Relaxed structures: PtPdIn

In PtPdIn, every Pt atom was replaced by Cu, Ir or Au. Each began in the structure of PtPdIn, and the atoms and the lattice relaxed within its symmetry.

PtPdIn (C2/m), relaxed in SG4 (VASP):
{"group": "C2/m", "cell": {"a": 8.684, "b": 4.112, "c": 5.629, "beta": 103.91}, "sites": [["In", "4i", 0.1557, 0.5, 0.3047], ["Pd", "4i", 0.1705, 0.5, 0.8175], ["Pt", "2a", 0, 0, 0], ["Pt", "2c", 0, 0, 0.5]]}

PtPdIn (C2/m), relaxed in r2SCAN+SOC (our DFT code):
{"group": "C2/m", "cell": {"a": 8.735, "b": 4.139, "c": 5.66, "beta": 103.57}, "sites": [["In", "4i", 0.1544, 0.5, 0.3026], ["Pd", "4i", 0.1712, 0.5, 0.815], ["Pt", "2a", 0, 0, 0], ["Pt", "2c", 0, 0, 0.5]]}

PtPdIn (C2/m), relaxed in HSE06 (our DFT code):
{"group": "C2/m", "cell": {"a": 8.706, "b": 4.138, "c": 5.668, "beta": 102.89}, "sites": [["In", "4i", 0.1537, 0.5, 0.3004], ["Pd", "4i", 0.1713, 0.5, 0.8128], ["Pt", "2a", 0, 0, 0], ["Pt", "2c", 0, 0, 0.5]]}

CuPdIn (C2/m), relaxed in PBEsol (our DFT code):
{"group": "C2/m", "cell": {"a": 8.695, "b": 3.992, "c": 5.524, "beta": 105.33}, "sites": [["Cu", "2a", 0, 0, 0], ["Cu", "2c", 0, 0, 0.5], ["In", "4i", 0.1578, 0.5, 0.305], ["Pd", "4i", 0.1629, 0.5, 0.8137]]}

CuPdIn (C2/m), relaxed in SG4 (VASP):
{"group": "C2/m", "cell": {"a": 8.677, "b": 4.004, "c": 5.525, "beta": 105.25}, "sites": [["Cu", "2a", 0, 0, 0], ["Cu", "2c", 0, 0, 0.5], ["In", "4i", 0.158, 0.5, 0.3061], ["Pd", "4i", 0.1635, 0.5, 0.8149]]}

CuPdIn (C2/m), relaxed in HSE06 (our DFT code):
{"group": "C2/m", "cell": {"a": 8.633, "b": 4.137, "c": 5.509, "beta": 102.88}, "sites": [["Cu", "2a", 0, 0, 0], ["Cu", "2c", 0, 0, 0.5], ["In", "4i", 0.1605, 0.5, 0.303], ["Pd", "4i", 0.1612, 0.5, 0.8097]]}

IrPdIn (C2/m), relaxed in PBEsol (our DFT code):
{"group": "C2/m", "cell": {"a": 8.615, "b": 4.061, "c": 5.622, "beta": 103.83}, "sites": [["In", "4i", 0.1569, 0.5, 0.3108], ["Ir", "2a", 0, 0, 0], ["Ir", "2c", 0, 0, 0.5], ["Pd", "4i", 0.1694, 0.5, 0.8266]]}

IrPdIn (C2/m), relaxed in SG4 (VASP):
{"group": "C2/m", "cell": {"a": 8.615, "b": 4.061, "c": 5.621, "beta": 103.93}, "sites": [["In", "4i", 0.1571, 0.5, 0.3115], ["Ir", "2a", 0, 0, 0], ["Ir", "2c", 0, 0, 0.5], ["Pd", "4i", 0.1693, 0.5, 0.8272]]}

IrPdIn (C2/m), relaxed in HSE06 (our DFT code):
{"group": "C2/m", "cell": {"a": 8.55, "b": 4.112, "c": 5.622, "beta": 102.29}, "sites": [["In", "4i", 0.1567, 0.5, 0.3081], ["Ir", "2a", 0, 0, 0], ["Ir", "2c", 0, 0, 0.5], ["Pd", "4i", 0.1684, 0.5, 0.8227]]}

AuPdIn (C2/m), relaxed in PBEsol (our DFT code) (doubtful: two programs disagree under PBEsol):
{"group": "C2/m", "cell": {"a": 8.685, "b": 4.318, "c": 5.624, "beta": 102.06}, "sites": [["Au", "2a", 0, 0, 0], ["Au", "2c", 0, 0, 0.5], ["In", "4i", 0.1624, 0.5, 0.2947], ["Pd", "4i", 0.1648, 0.5, 0.8019]]}

AuPdIn (C2/m), relaxed in SG4 (VASP):
{"group": "C2/m", "cell": {"a": 8.709, "b": 4.299, "c": 5.628, "beta": 102.52}, "sites": [["Au", "2a", 0, 0, 0], ["Au", "2c", 0, 0, 0.5], ["In", "4i", 0.1623, 0.5, 0.2971], ["Pd", "4i", 0.1651, 0.5, 0.8048]]}

AuPdIn (C2/m), relaxed in r2SCAN+SOC (our DFT code):
{"group": "C2/m", "cell": {"a": 8.734, "b": 4.352, "c": 5.649, "beta": 101.86}, "sites": [["Au", "2a", 0, 0, 0], ["Au", "2c", 0, 0, 0.5], ["In", "4i", 0.1621, 0.5, 0.2936], ["Pd", "4i", 0.165, 0.5, 0.8002]]}

CuPdIn (C2/m), held on the lattice of PtPdIn, relaxed in r2SCAN (our DFT code):
{"group": "C2/m", "cell": {"a": 8.74, "b": 4.134, "c": 5.67, "beta": 103.51}, "sites": [["Cu", "2a", 0, 0, 0], ["Cu", "2c", 0, 0, 0.5], ["In", "4i", 0.1598, 0.5, 0.3012], ["Pd", "4i", 0.1607, 0.5, 0.8096]]}

CuPdIn (C2/m), held on the lattice of PtPdIn, relaxed in PBEsol (our DFT code):
{"group": "C2/m", "cell": {"a": 8.691, "b": 4.111, "c": 5.633, "beta": 103.83}, "sites": [["Cu", "2a", 0, 0, 0], ["Cu", "2c", 0, 0, 0.5], ["In", "4i", 0.1588, 0.5, 0.3025], ["Pd", "4i", 0.1626, 0.5, 0.8119]]}

CuPdIn (C2/m), held on the lattice of PtPdIn, relaxed in SG4 (VASP):
{"group": "C2/m", "cell": {"a": 8.685, "b": 4.112, "c": 5.628, "beta": 103.93}, "sites": [["Cu", "2a", 0, 0, 0], ["Cu", "2c", 0, 0, 0.5], ["In", "4i", 0.1588, 0.5, 0.3039], ["Pd", "4i", 0.1634, 0.5, 0.8136]]}

CuPdIn (C2/m), held on the lattice of PtPdIn, relaxed in HSE06 (our DFT code):
{"group": "C2/m", "cell": {"a": 8.706, "b": 4.138, "c": 5.668, "beta": 102.89}, "sites": [["Cu", "2a", 0, 0, 0], ["Cu", "2c", 0, 0, 0.5], ["In", "4i", 0.161, 0.5, 0.3012], ["Pd", "4i", 0.1598, 0.5, 0.8092]]}
